Relaxed structures: InAlPAs

Biaxial strain was applied to InAlPAs in the (001) plane. Positive strain is tensile. Indices refer to the conventional cell of the ordered crystal (Pmm2). On the tetragonal axes of the simpler crystal in which P and As aren't told apart, (001) is of the type {001}. The atoms and the rest of the lattice relaxed, so that the only stress is the imposed one.

InAlPAs (Pmm2), -0.75% biaxial strain in the (001) plane, relaxed in PBEsol (VASP):
{"group": "Pmm2", "cell": {"a": 4.037, "b": 4.063, "c": 5.818}, "sites": [["Al", "1d", 0.5, 0.5, 0.5081], ["As", "1c", 0.5, 0, 0.2715], ["In", "1a", 0, 0, 0.991], ["P", "1b", 0, 0.5, 0.7294]]}

InAlPAs (Pmm2), +0.75% biaxial strain in the (001) plane, relaxed in PBEsol (VASP):
{"group": "Pmm2", "cell": {"a": 4.098, "b": 4.125, "c": 5.722}, "sites": [["Al", "1d", 0.5, 0.5, 0.5083], ["As", "1c", 0.5, 0, 0.272], ["In", "1a", 0, 0, 0.9908], ["P", "1b", 0, 0.5, 0.7289]]}

InAlPAs (Pmm2), +1.5% biaxial strain in the (001) plane, relaxed in PBEsol (VASP):
{"group": "Pmm2", "cell": {"a": 4.129, "b": 4.155, "c": 5.673}, "sites": [["Al", "1d", 0.5, 0.5, 0.5084], ["As", "1c", 0.5, 0, 0.2723], ["In", "1a", 0, 0, 0.9907], ["P", "1b", 0, 0.5, 0.7286]]}

InAlPAs (Pmm2), +1.5% biaxial strain in the (001) plane, other dimensions held, relaxed in PBEsol (VASP):
{"group": "Pmm2", "cell": {"a": 4.129, "b": 4.155, "c": 5.771}, "sites": [["Al", "1d", 0.5, 0.5, 0.5082], ["As", "1c", 0.5, 0, 0.2717], ["In", "1a", 0, 0, 0.9909], ["P", "1b", 0, 0.5, 0.7291]]}
